Relaxed structures: La4Zn3Ga

In La4Zn3Ga, every Zn atom was replaced by Mg, Cd, In or Hg. Each began in the structure of La4Zn3Ga, and the atoms and the lattice relaxed within its symmetry.

La4Zn3Ga (R-3m), relaxed in vdW-DF3-opt2 (Quantum ESPRESSO):
{"group": "R-3m", "cell": {"a": 5.26, "c": 25.816}, "sites": [["Ga", "3b", 0, 0, 0.5], ["La", "6c", 0, 0, 0.1246], ["La", "6c", 0, 0, 0.3746], ["Zn", "3a", 0, 0, 0], ["Zn", "6c", 0, 0, 0.2508]]}

La4Zn3Ga (R-3m), relaxed in r2SCAN+SOC (our DFT code):
{"group": "R-3m", "cell": {"a": 5.31, "c": 26.079}, "sites": [["Ga", "3b", 0, 0, 0.5], ["La", "6c", 0, 0, 0.1249], ["La", "6c", 0, 0, 0.3749], ["Zn", "3a", 0, 0, 0], ["Zn", "6c", 0, 0, 0.2516]]}

La4Zn3Ga (R-3m), relaxed in HSEsol+SOC (our DFT code):
{"group": "R-3m", "cell": {"a": 5.27, "c": 25.871}, "sites": [["Ga", "3b", 0, 0, 0.5], ["La", "6c", 0, 0, 0.1249], ["La", "6c", 0, 0, 0.3749], ["Zn", "3a", 0, 0, 0], ["Zn", "6c", 0, 0, 0.2514]]}

La4Zn3Ga (R-3m), relaxed in optB88-vdW (SIESTA):
{"group": "R-3m", "cell": {"a": 5.302, "c": 26.02}, "sites": [["Ga", "3b", 0, 0, 0.5], ["La", "6c", 0, 0, 0.1241], ["La", "6c", 0, 0, 0.3738], ["Zn", "3a", 0, 0, 0], ["Zn", "6c", 0, 0, 0.2493]]}

La4Mg3Ga (R-3m), relaxed in PBEsol (our DFT code):
{"group": "R-3m", "cell": {"a": 5.438, "c": 26.679}, "sites": [["Ga", "3b", 0, 0, 0.5], ["La", "6c", 0, 0, 0.129], ["La", "6c", 0, 0, 0.3796], ["Mg", "3a", 0, 0, 0], ["Mg", "6c", 0, 0, 0.2546]]}

La4Mg3Ga (R-3m), relaxed in r2SCAN+SOC (our DFT code):
{"group": "R-3m", "cell": {"a": 5.535, "c": 27.183}, "sites": [["Ga", "3b", 0, 0, 0.5], ["La", "6c", 0, 0, 0.1299], ["La", "6c", 0, 0, 0.3805], ["Mg", "3a", 0, 0, 0], ["Mg", "6c", 0, 0, 0.2559]]}

La4Mg3Ga (R-3m), relaxed in HSEsol+SOC (our DFT code):
{"group": "R-3m", "cell": {"a": 5.476, "c": 26.931}, "sites": [["Ga", "3b", 0, 0, 0.5], ["La", "6c", 0, 0, 0.1299], ["La", "6c", 0, 0, 0.3803], ["Mg", "3a", 0, 0, 0], ["Mg", "6c", 0, 0, 0.2553]]}

La4Mg3Ga (R-3m), relaxed in HSE06 (our DFT code):
{"group": "R-3m", "cell": {"a": 5.536, "c": 27.214}, "sites": [["Ga", "3b", 0, 0, 0.5], ["La", "6c", 0, 0, 0.1297], ["La", "6c", 0, 0, 0.3802], ["Mg", "3a", 0, 0, 0], ["Mg", "6c", 0, 0, 0.2554]]}

La4Cd3Ga (R-3m), relaxed in PBEsol (our DFT code):
{"group": "R-3m", "cell": {"a": 5.404, "c": 26.534}, "sites": [["Cd", "3a", 0, 0, 0], ["Cd", "6c", 0, 0, 0.2544], ["Ga", "3b", 0, 0, 0.5], ["La", "6c", 0, 0, 0.1292], ["La", "6c", 0, 0, 0.3794]]}

La4Cd3Ga (R-3m), relaxed in r2SCAN+SOC (our DFT code):
{"group": "R-3m", "cell": {"a": 5.499, "c": 26.994}, "sites": [["Cd", "3a", 0, 0, 0], ["Cd", "6c", 0, 0, 0.2555], ["Ga", "3b", 0, 0, 0.5], ["La", "6c", 0, 0, 0.1299], ["La", "6c", 0, 0, 0.38]]}

La4Cd3Ga (R-3m), relaxed in HSEsol+SOC (our DFT code):
{"group": "R-3m", "cell": {"a": 5.445, "c": 26.761}, "sites": [["Cd", "3a", 0, 0, 0], ["Cd", "6c", 0, 0, 0.2548], ["Ga", "3b", 0, 0, 0.5], ["La", "6c", 0, 0, 0.1296], ["La", "6c", 0, 0, 0.3797]]}

La4Cd3Ga (R-3m), relaxed in HSE06 (our DFT code):
{"group": "R-3m", "cell": {"a": 5.519, "c": 27.128}, "sites": [["Cd", "3a", 0, 0, 0], ["Cd", "6c", 0, 0, 0.2549], ["Ga", "3b", 0, 0, 0.5], ["La", "6c", 0, 0, 0.1297], ["La", "6c", 0, 0, 0.3799]]}

La4In3Ga (R-3m), relaxed in PBEsol (our DFT code):
{"group": "R-3m", "cell": {"a": 5.449, "c": 26.642}, "sites": [["Ga", "3b", 0, 0, 0.5], ["In", "3a", 0, 0, 0], ["In", "6c", 0, 0, 0.2536], ["La", "6c", 0, 0, 0.1295], ["La", "6c", 0, 0, 0.3797]]}

La4In3Ga (R-3m), relaxed in r2SCAN+SOC (our DFT code):
{"group": "R-3m", "cell": {"a": 5.534, "c": 27.066}, "sites": [["Ga", "3b", 0, 0, 0.5], ["In", "3a", 0, 0, 0], ["In", "6c", 0, 0, 0.2536], ["La", "6c", 0, 0, 0.1295], ["La", "6c", 0, 0, 0.3797]]}

La4In3Ga (R-3m), relaxed in HSEsol+SOC (our DFT code):
{"group": "R-3m", "cell": {"a": 5.467, "c": 26.749}, "sites": [["Ga", "3b", 0, 0, 0.5], ["In", "3a", 0, 0, 0], ["In", "6c", 0, 0, 0.2532], ["La", "6c", 0, 0, 0.129], ["La", "6c", 0, 0, 0.3792]]}

La4In3Ga (R-3m), relaxed in HSE06 (our DFT code):
{"group": "R-3m", "cell": {"a": 5.532, "c": 27.067}, "sites": [["Ga", "3b", 0, 0, 0.5], ["In", "3a", 0, 0, 0], ["In", "6c", 0, 0, 0.253], ["La", "6c", 0, 0, 0.1289], ["La", "6c", 0, 0, 0.3792]]}

La4Hg3Ga (R-3m), relaxed in PBEsol (our DFT code):
{"group": "R-3m", "cell": {"a": 5.382, "c": 26.458}, "sites": [["Ga", "3b", 0, 0, 0.5], ["Hg", "3a", 0, 0, 0], ["Hg", "6c", 0, 0, 0.2525], ["La", "6c", 0, 0, 0.1283], ["La", "6c", 0, 0, 0.3785]]}

La4Hg3Ga (R-3m), relaxed in vdW-DF3-opt2 (Quantum ESPRESSO):
{"group": "R-3m", "cell": {"a": 5.425, "c": 26.65}, "sites": [["Ga", "3b", 0, 0, 0.5], ["Hg", "3a", 0, 0, 0], ["Hg", "6c", 0, 0, 0.2528], ["La", "6c", 0, 0, 0.1284], ["La", "6c", 0, 0, 0.3786]]}

La4Hg3Ga (R-3m), relaxed in r2SCAN+SOC (our DFT code):
{"group": "R-3m", "cell": {"a": 5.463, "c": 26.795}, "sites": [["Ga", "3b", 0, 0, 0.5], ["Hg", "3a", 0, 0, 0], ["Hg", "6c", 0, 0, 0.2529], ["La", "6c", 0, 0, 0.1286], ["La", "6c", 0, 0, 0.3785]]}

La4Hg3Ga (R-3m), relaxed in HSEsol+SOC (our DFT code):
{"group": "R-3m", "cell": {"a": 5.402, "c": 26.645}, "sites": [["Ga", "3b", 0, 0, 0.5], ["Hg", "3a", 0, 0, 0], ["Hg", "6c", 0, 0, 0.2518], ["La", "6c", 0, 0, 0.1282], ["La", "6c", 0, 0, 0.3781]]}

La4Hg3Ga (R-3m), relaxed in HSE06 (our DFT code):
{"group": "R-3m", "cell": {"a": 5.48, "c": 27.068}, "sites": [["Ga", "3b", 0, 0, 0.5], ["Hg", "3a", 0, 0, 0], ["Hg", "6c", 0, 0, 0.2529], ["La", "6c", 0, 0, 0.1289], ["La", "6c", 0, 0, 0.3788]]}

La4Hg3Ga (R-3m), relaxed in optB88-vdW (SIESTA):
{"group": "R-3m", "cell": {"a": 5.45, "c": 26.747}, "sites": [["Ga", "3b", 0, 0, 0.5], ["Hg", "3a", 0, 0, 0], ["Hg", "6c", 0, 0, 0.2526], ["La", "6c", 0, 0, 0.1275], ["La", "6c", 0, 0, 0.3778]]}

La4Cd3Ga (R-3m), held on the lattice of La4Zn3Ga, relaxed in r2SCAN (our DFT code):
{"group": "R-3m", "cell": {"a": 5.31, "c": 26.086}, "sites": [["Cd", "3a", 0, 0, 0], ["Cd", "6c", 0, 0, 0.2557], ["Ga", "3b", 0, 0, 0.5], ["La", "6c", 0, 0, 0.13], ["La", "6c", 0, 0, 0.3802]]}

La4Cd3Ga (R-3m), held on the lattice of La4Zn3Ga, relaxed in PBEsol (our DFT code):
{"group": "R-3m", "cell": {"a": 5.22, "c": 25.619}, "sites": [["Cd", "3a", 0, 0, 0], ["Cd", "6c", 0, 0, 0.2545], ["Ga", "3b", 0, 0, 0.5], ["La", "6c", 0, 0, 0.1292], ["La", "6c", 0, 0, 0.3794]]}

La4Cd3Ga (R-3m), held on the lattice of La4Zn3Ga, relaxed in r2SCAN+SOC (our DFT code):
{"group": "R-3m", "cell": {"a": 5.31, "c": 26.078}, "sites": [["Cd", "3a", 0, 0, 0], ["Cd", "6c", 0, 0, 0.2556], ["Ga", "3b", 0, 0, 0.5], ["La", "6c", 0, 0, 0.1299], ["La", "6c", 0, 0, 0.3801]]}

La4Cd3Ga (R-3m), held on the lattice of La4Zn3Ga, relaxed in HSEsol+SOC (our DFT code):
{"group": "R-3m", "cell": {"a": 5.27, "c": 25.871}, "sites": [["Cd", "3a", 0, 0, 0], ["Cd", "6c", 0, 0, 0.255], ["Ga", "3b", 0, 0, 0.5], ["La", "6c", 0, 0, 0.1297], ["La", "6c", 0, 0, 0.3797]]}

La4Cd3Ga (R-3m), held on the lattice of La4Zn3Ga, relaxed in HSE06 (our DFT code):
{"group": "R-3m", "cell": {"a": 5.34, "c": 26.218}, "sites": [["Cd", "3a", 0, 0, 0], ["Cd", "6c", 0, 0, 0.2549], ["Ga", "3b", 0, 0, 0.5], ["La", "6c", 0, 0, 0.1297], ["La", "6c", 0, 0, 0.3797]]}
